Relaxed structures: MoAl2

One point defect at a time was put into MoAl2: Al-on-Mo antisite; O interstitial. The perfect cell has 36 atoms. Its lattice was held, and the atoms relaxed.

A neutral Al-on-Mo antisite in MoAl2 (Cmcm), 36-atom cell, relaxed in r2SCAN:
36
Lattice="3.6855 0 -7.3568 -5.5283 -6.6467 0 -5.5283 6.6467 0" pbc="T T T"
Mo -1.828 -5.34 -6.447
Al -3.667 -3.352 -6.447
Al 0 -3.298 -6.437
Al -1.905 -0.989 -6.442
Al 1.905 -0.989 -6.432
Al -5.528 -0.929 -6.437
Al 0 1.026 -6.437
Mo -3.7 1.306 -6.428
Al -1.862 3.294 -6.427
Al -3.648 -5.703 -4.579
Al -1.845 -3.291 -4.607
Mo -7.357 -1.301 -4.6
Mo -3.693 -1.305 -4.602
Mo -0.005 -1.205 -4.641
Al -5.54 0.947 -4.603
Al -1.869 0.936 -4.572
Al -3.693 3.359 -4.586
Al -5.517 -3.289 -4.541
Al -3.668 -3.337 -2.75
Al -5.524 -0.923 -2.759
Al -1.843 -0.927 -2.759
Mo -7.371 1.298 -2.759
Mo -3.711 1.313 -2.793
Al -5.546 3.31 -2.768
Al -1.843 3.266 -2.759
Al -3.69 5.723 -2.758
Mo 0.026 1.313 -2.724
Al -3.697 3.357 -0.977
Al -5.52 -3.287 -0.932
Mo -7.385 -1.301 -0.918
Mo -3.68 -1.205 -0.877
Al -9.202 0.947 -0.915
Al -5.566 0.944 -0.939
Al -1.816 0.936 -0.946
Al -7.369 3.356 -0.91
Mo -5.521 5.342 -0.915

A neutral Al-on-Mo antisite in MoAl2 (Cmcm), 36-atom cell, relaxed in PBEsol:
36
Lattice="3.6765 0 -7.3389 -5.5147 -6.6272 0 -5.5147 6.6272 0" pbc="T T T"
Mo -1.823 -5.328 -6.433
Al -3.658 -3.342 -6.433
Al 0 -3.289 -6.422
Al -1.905 -0.985 -6.428
Al 1.905 -0.985 -6.416
Al -5.515 -0.926 -6.422
Al 0 1.017 -6.422
Mo -3.691 1.299 -6.41
Al -1.857 3.285 -6.41
Al -3.639 -5.684 -4.567
Al -1.841 -3.281 -4.597
Mo -7.337 -1.294 -4.586
Mo -3.684 -1.298 -4.591
Mo -0.006 -1.197 -4.63
Al -5.529 0.946 -4.592
Al -1.862 0.933 -4.559
Al -3.685 3.35 -4.574
Al -5.502 -3.282 -4.528
Al -5.509 -0.922 -2.751
Al -1.838 -0.927 -2.752
Mo -7.353 1.291 -2.752
Mo -3.705 1.306 -2.792
Al -5.534 3.301 -2.762
Al -1.838 3.256 -2.752
Al -3.682 5.706 -2.753
Al -3.657 -3.326 -2.742
Mo 0.028 1.306 -2.712
Al -3.689 3.345 -0.976
Al -5.506 -3.277 -0.93
Mo -7.368 -1.294 -0.919
Mo -3.67 -1.197 -0.874
Al -9.177 0.946 -0.912
Al -5.552 0.943 -0.937
Al -1.814 0.933 -0.945
Al -7.35 3.346 -0.907
Mo -5.507 5.329 -0.914

A neutral O interstitial in MoAl2 (Cmcm), 36-atom cell, relaxed in r2SCAN:
37
Lattice="3.6855 0 -7.3568 -5.5283 -6.6467 0 -5.5283 6.6467 0" pbc="T T T"
Mo -0.014 1.241 -6.585
Al -1.865 -1.027 -6.468
Al 1.862 -1.042 -6.459
Al -1.83 3.232 -6.451
Mo -1.856 -5.426 -6.405
Al -3.704 -3.418 -6.444
Al 0.005 -3.433 -6.428
Al -5.525 -0.986 -6.427
Mo -3.669 1.221 -6.431
Al -3.653 -5.703 -4.595
Al -1.852 -3.356 -4.604
Al -5.528 -3.214 -4.598
Mo 0 -1.403 -4.598
Mo -7.398 -1.315 -4.594
Mo -3.659 -1.315 -4.602
O 0 0.696 -4.598
Al -5.528 0.906 -4.598
Al -1.875 0.944 -4.601
Al -3.676 3.291 -4.592
Al -5.531 -0.986 -2.769
Mo -7.387 1.221 -2.765
Mo -3.672 1.22 -2.791
Al -5.533 3.214 -2.768
Al -1.824 3.228 -2.752
Al -3.698 -3.415 -2.746
Al -1.862 -1.042 -2.737
Al -3.663 5.62 -2.728
Mo 0.014 1.241 -2.611
Al -5.549 0.889 -0.958
Al -5.525 -3.35 -0.891
Mo -7.371 -1.337 -0.92
Mo -3.689 -1.34 -0.926
Al -9.193 0.889 -0.881
Al -1.843 0.882 -0.92
Al -7.371 3.291 -0.92
Al -3.688 3.297 -0.948
Mo -5.525 5.306 -0.913

A neutral O interstitial in MoAl2 (Cmcm), 36-atom cell, relaxed in PBEsol:
37
Lattice="3.6765 0 -7.3389 -5.5147 -6.6272 0 -5.5147 6.6272 0" pbc="T T T"
Mo -0.015 1.233 -6.561
Al -1.858 -1.02 -6.451
Mo -1.849 -5.412 -6.391
Al -3.693 -3.406 -6.429
Al 0.005 -3.42 -6.413
Al -5.513 -0.986 -6.411
Al 1.856 -1.033 -6.442
Mo -3.663 1.215 -6.416
Al -1.828 3.225 -6.434
Al -3.629 -5.682 -4.583
Al -1.846 -3.346 -4.593
Al -5.515 -3.221 -4.587
Mo 0 -1.396 -4.587
Mo -7.381 -1.31 -4.582
Mo -3.649 -1.31 -4.591
O 0 0.684 -4.587
Al -5.515 0.9 -4.587
Al -1.886 0.946 -4.591
Al -3.669 3.281 -4.581
Al -5.517 -0.986 -2.762
Mo -7.366 1.215 -2.758
Mo -3.665 1.215 -2.783
Al -5.519 3.208 -2.76
Al -3.687 -3.402 -2.739
Al -1.856 -1.033 -2.732
Al -1.821 3.221 -2.744
Al -3.657 5.607 -2.723
Mo 0.015 1.233 -2.612
Al -5.535 0.887 -0.955
Al -5.51 -3.343 -0.892
Mo -7.353 -1.33 -0.917
Mo -3.678 -1.334 -0.925
Al -9.171 0.887 -0.88
Al -1.838 0.883 -0.917
Al -7.353 3.282 -0.917
Al -3.681 3.284 -0.943
Mo -5.513 5.293 -0.91
